Magnetic moments of LiCoF4 (P21/c)

The starting structure is Materials Project mp-554689.

Method
VASP relaxed the atoms and the lattice in PBE+U, with PBE PAW potentials (Li_sv, F, Co), a 520 eV cutoff, Gaussian smearing of 0.05 eV, U = 3.32 eV on Co d and 5×5×5 k-points along the computed cell's own vectors. r2SCAN was run once at that geometry, with no U, from the same starting spins. The spins are collinear and spin–orbit coupling is left out, so no moment has an orbital part. An atom's moment is the part within a sphere round it, so the atoms' moments needn't add up to the cell's. In a test, such moments on V to Ni lay typically 0.2 to 0.4 μB from measured ordered moments. In a test, a search of spin orders like the one below ended with antiparallel spins for three in four known antiferromagnets, and with parallel ones for seven in eight ferromagnets.

Computing times, on virtual CPUs of a shared server
Method | k-points | Work | Runs | Total CPU time
PBE+U (VASP) | 5×5×5 | 1 cell of 12 atoms, relaxed | 17 | 5.7 h
r2SCAN (VASP) | 5×5×5 | 1 cell of 12 atoms, fixed geometry | 1 | 56 min
A total includes any relaxation, mostly from another method's geometry, and further runs for band edges, spin states, other properties or references, whose cells and meshes can differ.

The PBE+U formation energy is against the pure elements, each relaxed by the same method but with no U on Co. It includes the fitted corrections of Wang et al. (2021) that the Materials Project uses: −0.462 eV for each F and −1.638 eV for each Co. In a test on known compounds, such values lay typically 0.05 eV per atom from measured enthalpies, and over 0.18 in one case of ten. It doesn't show whether the crystal is stable against other compounds.

Results
Property | Method and value
Net spin moment of the 12-atom cell | PBE+U gives 0.00 μB, r2SCAN gives 0.01 μB
Formation energy | PBE+U gives −2.570 eV/atom
Volume | PBE+U gives 11.12 Å³ per atom

In PBE+U the state given has antiparallel spins that cancel, and a gap at the computed k-points. Its spins started with sizes of 4 μB on Co. The crystal was first relaxed from a start with parallel spins, and two other patterns of signs were then tried at that geometry. The lower lay 58 meV per atom of Co below the first state, so it was relaxed in its turn and is the one given. The first had parallel spins, with a net moment of 8.00 μB for this cell. An order that wasn't tried may lie lower. The same was done from low starting moments on Co, which ended 114 meV per atom higher, with no moment on Co. The relaxation kept the symmetry of the atoms and their starting spins. Any distortions of under 0.02 Å were then averaged out.

Structure
The crystal is monoclinic (P21/c). Its 12-atom cell in fractional coordinates:
a, b, c = 5.505, 4.741, 5.621 Å; α, β, γ = 90°, 114.59°, 90°
Li 0.5 0.5 0
Li 0.5 0 0.5
F 0.1429 0.206 0.3393
F 0.6754 0.1776 0.8704
F 0.8571 0.794 0.6607
F 0.8571 0.706 0.1607
F 0.1429 0.294 0.8393
F 0.3246 0.8224 0.1296
F 0.6754 0.3224 0.3704
F 0.3246 0.6776 0.6296
Co 0 0 0
Co 0 0.5 0.5

Spin moments in μB, in the same order of atoms:
PBE+U: 0.00 0.00 0.00 0.17 0.00 0.00 0.00 0.17 −0.17 −0.17 3.24 −3.24
r2SCAN: 0.00 0.00 0.00 0.19 0.00 0.00 0.00 0.19 −0.19 −0.19 3.20 −3.20

Experiment
The measured ordered moment of Co is 3.62 μB at 2 K (Lacorre et al., 1989; it includes the orbital moment), while PBE+U gives 3.24 μB.